Relaxed structures: Y2LuScO6

In Y2LuScO6, one O atom in 18 (next to 1 Lu and 3 Y) was replaced by F or Cl. All runs used one cell of 30 atoms, in which the atoms and the lattice relaxed.

Y2LuScO6 (P3m1), relaxed in PBE (Quantum ESPRESSO):
{"group": "P3m1", "cell": {"a": 3.573, "c": 11.591}, "sites": [["Lu", "1a", 0, 0, 0.868], ["O", "1a", 0, 0, 0.187], ["O", "1a", 0, 0, 0.679], ["O", "1b", "1/3", "2/3", 0.0053], ["O", "1b", "1/3", "2/3", 0.4974], ["O", "1c", "2/3", "1/3", 0.3332], ["O", "1c", "2/3", "1/3", 0.8286], ["Sc", "1a", 0, 0, 0.3669], ["Y", "1c", "2/3", "1/3", 0.1218], ["Y", "1c", "2/3", "1/3", 0.6128]]}

F substituting for O (next to 1 Lu and 3 Y) in Y2LuScO6 (P3m1), 1 in 18, relaxed in PBE (Quantum ESPRESSO):
{"group": "P31m", "cell": {"a": 6.214, "c": 11.633}, "sites": [["F", "1a", 0, 0, 0.3204], ["Lu", "1a", 0, 0, 0.1173], ["Lu", "2b", "1/3", "2/3", 0.1345], ["O", "1a", 0, 0, 0.8159], ["O", "2b", "1/3", "2/3", 0.3204], ["O", "2b", "1/3", "2/3", 0.8182], ["O", "3c", 0, 0.3266, 0.1756], ["O", "3c", 0, 0.3349, 0.663], ["O", "3c", 0, 0.6723, 0.4911], ["O", "3c", 0, 0.6733, 0.9982], ["Sc", "1a", 0, 0, 0.635], ["Sc", "2b", "1/3", "2/3", 0.6393], ["Y", "3c", 0, 0.3329, 0.8755], ["Y", "3c", 0, 0.3475, 0.3921]]}

Cl substituting for O (next to 1 Lu and 3 Y) in Y2LuScO6 (P3m1), 1 in 18, relaxed in PBE (Quantum ESPRESSO):
{"group": "P31m", "cell": {"a": 6.181, "c": 13.012}, "sites": [["Cl", "1a", 0, 0, 0.3048], ["Lu", "1a", 0, 0, 0.0859], ["Lu", "2b", "1/3", "2/3", 0.1745], ["O", "1a", 0, 0, 0.7936], ["O", "2b", "1/3", "2/3", 0.3378], ["O", "2b", "1/3", "2/3", 0.8106], ["O", "3c", 0, 0.3397, 0.1421], ["O", "3c", 0, 0.3454, 0.646], ["O", "3c", 0, 0.7032, 0.5], ["O", "3c", 0, 0.7096, 0.9689], ["Sc", "1a", 0, 0, 0.6318], ["Sc", "2b", "1/3", "2/3", 0.6571], ["Y", "3c", 0, 0.3286, 0.8822], ["Y", "3c", 0, 0.3632, 0.4354]]}
